Ru2B3C (Fmm2)

Ru2B3C was modelled from RuB2 (Pmmn) by replacing 25% of the B by C in an ordered pattern.

Structure relaxed by PBEsol in our DFT code. Relaxed separately: the machine-learned potential MACE-MPA-0.

Computing times, on virtual CPUs of a shared AMD EPYC server
Method | k-points | One run
PBEsol (our DFT code) | 7×7×7 | 35 s on 1 CPU
r2SCAN (our DFT code) | 7×7×7 | 32 s on 1 CPU
RPA@r2SCAN (VASP) | n/a | not given
MACE-MPA-0 | n/a | under 1 s on 1 CPU
One run is the wall time to compute the 12-atom cell from scratch, at fixed geometry with those k-points, plus any analysis of its bands, orbitals and charges, which differs between methods. The RPA's time for a cell covers about twenty starts of its program, on the primitive cell and several k-meshes, which count as one run.

The formation energy's elemental references include diamond-cubic C. The density of states is a broadened average over interpolated bands, and can be 20% or more from the value at the Fermi level itself.

The crystal is orthorhombic (Fmm2). Its primitive cell in extended XYZ format, in Å:
12
Lattice="-2.8163 0 -4.0284 2.8163 0 -4.0284 2.8163 -4.5771 0" pbc="T T T"
B 1.408 -3.131 -1.472
B 2.763 -3.689 -6.558
B 2.87 -3.689 -2.53
B 1.408 -1.446 -5.5
B 0.053 -0.888 -2.53
B -0.053 -0.888 -6.558
C 1.408 -3.128 -5.561
C 1.408 -1.449 -1.533
Ru 1.408 -2.326 -3.428
Ru 1.408 -2.251 -7.456
Ru 0.002 0 -4.621
Ru -0.002 0 -0.593

At 0 K, PBEsol finds it unstable, with imaginary vibration at the zone centre (down to 130i cm⁻¹). The RPA's numerical error is about 5 meV per atom in a crystal with a clear gap and 15 in one without, or at times three times that, so it doesn't resolve smaller differences. In RPA@r2SCAN (VASP), at the PBEsol geometry and so with some strain energy, this crystal's formation energy from the elements is 0.094 eV/atom.

Formation energy (eV/atom): PBEsol gives 0.017, MACE-MPA-0 gives −0.028
Volume per atom (Å³): PBEsol gives 8.65, MACE-MPA-0 gives 8.74
Bulk modulus (GPa): MACE-MPA-0 gives 303
Density of states within 0.4 eV of E_F (states/eV per atom): PBEsol gives 0.44

It has no band gap in PBEsol, and the states at the Fermi level are mainly Ru d.